HfZrMg4 (Immm)

This crystal was derived from HfZrZn4 (Immm) by replacing Zn by Mg.

How was it computed?
VASP relaxed the cell in r2SCAN, with PBE PAW potentials (Mg, Zr_sv, Hf_pv), a 450 eV cutoff, Gaussian smearing of 0.1 eV. A copy was also relaxed with PBEsol (VASP) and the machine-learned potential MACE-MPA-0.

Computing times, on virtual CPUs of a shared Intel Xeon server
Method | k-points | One run
r2SCAN (VASP) | 11×11×11 | 3.3 min on 8 CPUs
PBEsol (VASP) | 11×11×11 | 3.1 min on 1 CPU
MACE-MPA-0 | n/a | under 1 s on 1 CPU
One run is the wall time to compute the 6-atom cell from scratch, at fixed geometry with those k-points, plus any analysis of its bands, orbitals and charges, which differs between methods.

The density of states is a broadened average over interpolated bands, and can be 20% or more from the value at the Fermi level itself.

What does the calculation predict?
Method | Formation energy (eV/atom) | Volume per atom (Å³) | Bulk modulus (GPa) | Density of states at E_F (states/eV per atom)
r2SCAN | 0.133 | 21.81 | n/a | 0.96
PBEsol | 0.143 | 21.35 | n/a | 0.85
MACE-MPA-0 | 0.143 | 21.71 | 57 | n/a

It has no band gap in r2SCAN, and the states at the Fermi level are mainly Zr d and Hf d.

What is known of its stability?
At 0 K, MACE-MPA-0 finds no imaginary vibration in a supercell of 48 atoms. In r2SCAN it is unstable against its elements.

Where are the atoms?
The crystal is orthorhombic (Immm). Its primitive cell in extended XYZ format, in Å:
6
Lattice="-2.4879 3.0491 4.3129 2.4879 -3.0491 4.3129 2.4879 3.0491 -4.3129" pbc="T T T"
Mg 0 1.527 2.875
Mg 2.488 1.522 1.438
Mg 2.488 1.522 -1.438
Mg 0 1.527 5.751
Zr 0 3.049 0
Hf 0 0 0